Relaxed structures: Ba5Al6

In Ba5Al6, every Al atom was replaced by Mg, Zn or Ga. Each began in the structure of Ba5Al6, and the atoms and the lattice relaxed within its symmetry.

Ba5Al6 (P-6m2), relaxed in PBEsol (our DFT code):
{"group": "P-6m2", "cell": {"a": 5.946, "c": 11.106}, "sites": [["Al", "1c", "1/3", "2/3", 0], ["Al", "2g", 0, 0, 0.3185], ["Al", "3k", 0.3517, 0.1759, 0.5], ["Ba", "1a", 0, 0, 0], ["Ba", "2h", "1/3", "2/3", 0.3299], ["Ba", "2i", "2/3", "1/3", 0.2034]]}

Ba5Al6 (P-6m2), relaxed in SCAN+rVV10 (VASP):
{"group": "P-6m2", "cell": {"a": 6.017, "c": 11.224}, "sites": [["Al", "1c", "1/3", "2/3", 0], ["Al", "2g", 0, 0, 0.325], ["Al", "3k", 0.3568, 0.1784, 0.5], ["Ba", "1a", 0, 0, 0], ["Ba", "2h", "1/3", "2/3", 0.3295], ["Ba", "2i", "2/3", "1/3", 0.2027]]}

Ba5Al6 (P-6m2), relaxed in HSE06 (our DFT code):
{"group": "P-6m2", "cell": {"a": 6.056, "c": 11.29}, "sites": [["Al", "1c", "1/3", "2/3", 0], ["Al", "2g", 0, 0, 0.3247], ["Al", "3k", 0.355, 0.1775, 0.5], ["Ba", "1a", 0, 0, 0], ["Ba", "2h", "1/3", "2/3", 0.3312], ["Ba", "2i", "2/3", "1/3", 0.2034]]}

Ba5Mg6 (P-6m2), relaxed in PBEsol (our DFT code):
{"group": "P-6m2", "cell": {"a": 6.37, "c": 11.935}, "sites": [["Ba", "1a", 0, 0, 0], ["Ba", "2h", "1/3", "2/3", 0.3257], ["Ba", "2i", "2/3", "1/3", 0.1869], ["Mg", "1c", "1/3", "2/3", 0], ["Mg", "2g", 0, 0, 0.2953], ["Mg", "3k", 0.3423, 0.1712, 0.5]]}

Ba5Mg6 (P-6m2), relaxed in SCAN+rVV10 (VASP):
{"group": "P-6m2", "cell": {"a": 6.448, "c": 12.054}, "sites": [["Ba", "1a", 0, 0, 0], ["Ba", "2h", "1/3", "2/3", 0.3265], ["Ba", "2i", "2/3", "1/3", 0.189], ["Mg", "1c", "1/3", "2/3", 0], ["Mg", "2g", 0, 0, 0.2994], ["Mg", "3k", 0.3437, 0.1719, 0.5]]}

Ba5Mg6 (P-6m2), relaxed in HSE06 (our DFT code):
{"group": "P-6m2", "cell": {"a": 6.544, "c": 12.144}, "sites": [["Ba", "1a", 0, 0, 0], ["Ba", "2h", "1/3", "2/3", 0.3273], ["Ba", "2i", "2/3", "1/3", 0.1902], ["Mg", "1c", "1/3", "2/3", 0], ["Mg", "2g", 0, 0, 0.3], ["Mg", "3k", 0.3437, 0.1718, 0.5]]}

Ba5Zn6 (P-6m2), relaxed in PBEsol (our DFT code):
{"group": "P-6m2", "cell": {"a": 5.818, "c": 10.924}, "sites": [["Ba", "1a", 0, 0, 0], ["Ba", "2h", "1/3", "2/3", 0.3289], ["Ba", "2i", "2/3", "1/3", 0.1981], ["Zn", "1c", "1/3", "2/3", 0], ["Zn", "2g", 0, 0, 0.3317], ["Zn", "3k", 0.3657, 0.1828, 0.5]]}

Ba5Zn6 (P-6m2), relaxed in SCAN+rVV10 (VASP):
{"group": "P-6m2", "cell": {"a": 5.873, "c": 11.026}, "sites": [["Ba", "1a", 0, 0, 0], ["Ba", "2h", "1/3", "2/3", 0.3296], ["Ba", "2i", "2/3", "1/3", 0.1999], ["Zn", "1c", "1/3", "2/3", 0], ["Zn", "2g", 0, 0, 0.3414], ["Zn", "3k", 0.3711, 0.1856, 0.5]]}

Ba5Zn6 (P-6m2), relaxed in HSE06 (our DFT code):
{"group": "P-6m2", "cell": {"a": 6.028, "c": 11.291}, "sites": [["Ba", "1a", 0, 0, 0], ["Ba", "2h", "1/3", "2/3", 0.3315], ["Ba", "2i", "2/3", "1/3", 0.1998], ["Zn", "1c", "1/3", "2/3", 0], ["Zn", "2g", 0, 0, 0.335], ["Zn", "3k", 0.3685, 0.1842, 0.5]]}

Ba5Ga6 (P-6m2), relaxed in PBEsol (our DFT code):
{"group": "P-6m2", "cell": {"a": 5.854, "c": 10.83}, "sites": [["Ba", "1a", 0, 0, 0], ["Ba", "2h", "1/3", "2/3", 0.3312], ["Ba", "2i", "2/3", "1/3", 0.2053], ["Ga", "1c", "1/3", "2/3", 0], ["Ga", "2g", 0, 0, 0.3215], ["Ga", "3k", 0.3574, 0.1787, 0.5]]}

Ba5Ga6 (P-6m2), relaxed in SCAN+rVV10 (VASP):
{"group": "P-6m2", "cell": {"a": 5.899, "c": 10.93}, "sites": [["Ba", "1a", 0, 0, 0], ["Ba", "2h", "1/3", "2/3", 0.331], ["Ba", "2i", "2/3", "1/3", 0.2051], ["Ga", "1c", "1/3", "2/3", 0], ["Ga", "2g", 0, 0, 0.3252], ["Ga", "3k", 0.359, 0.1795, 0.5]]}

Ba5Ga6 (P-6m2), relaxed in HSE06 (our DFT code):
{"group": "P-6m2", "cell": {"a": 5.984, "c": 11.055}, "sites": [["Ba", "1a", 0, 0, 0], ["Ba", "2h", "1/3", "2/3", 0.332], ["Ba", "2i", "2/3", "1/3", 0.2056], ["Ga", "1c", "1/3", "2/3", 0], ["Ga", "2g", 0, 0, 0.3264], ["Ga", "3k", 0.3595, 0.1798, 0.5]]}

Ba5Ga6 (P-6m2), held on the lattice of Ba5Al6, relaxed in r2SCAN (our DFT code):
{"group": "P-6m2", "cell": {"a": 6.052, "c": 11.32}, "sites": [["Ba", "1a", 0, 0, 0], ["Ba", "2h", "1/3", "2/3", 0.3336], ["Ba", "2i", "2/3", "1/3", 0.2087], ["Ga", "1c", "1/3", "2/3", 0], ["Ga", "2g", 0, 0, 0.3327], ["Ga", "3k", 0.3628, 0.1814, 0.5]]}

Ba5Ga6 (P-6m2), held on the lattice of Ba5Al6, relaxed in PBEsol (our DFT code):
{"group": "P-6m2", "cell": {"a": 5.946, "c": 11.106}, "sites": [["Ba", "1a", 0, 0, 0], ["Ba", "2h", "1/3", "2/3", 0.3338], ["Ba", "2i", "2/3", "1/3", 0.2089], ["Ga", "1c", "1/3", "2/3", 0], ["Ga", "2g", 0, 0, 0.3256], ["Ga", "3k", 0.3588, 0.1794, 0.5]]}

Ba5Ga6 (P-6m2), held on the lattice of Ba5Al6, relaxed in SCAN+rVV10 (VASP):
{"group": "P-6m2", "cell": {"a": 6.017, "c": 11.223}, "sites": [["Ba", "1a", 0, 0, 0], ["Ba", "2h", "1/3", "2/3", 0.3337], ["Ba", "2i", "2/3", "1/3", 0.2084], ["Ga", "1c", "1/3", "2/3", 0], ["Ga", "2g", 0, 0, 0.3299], ["Ga", "3k", 0.361, 0.1805, 0.5]]}

Ba5Ga6 (P-6m2), held on the lattice of Ba5Al6, relaxed in HSE06 (our DFT code):
{"group": "P-6m2", "cell": {"a": 6.056, "c": 11.291}, "sites": [["Ba", "1a", 0, 0, 0], ["Ba", "2h", "1/3", "2/3", 0.3342], ["Ba", "2i", "2/3", "1/3", 0.2076], ["Ga", "1c", "1/3", "2/3", 0], ["Ga", "2g", 0, 0, 0.3294], ["Ga", "3k", 0.3602, 0.1801, 0.5]]}
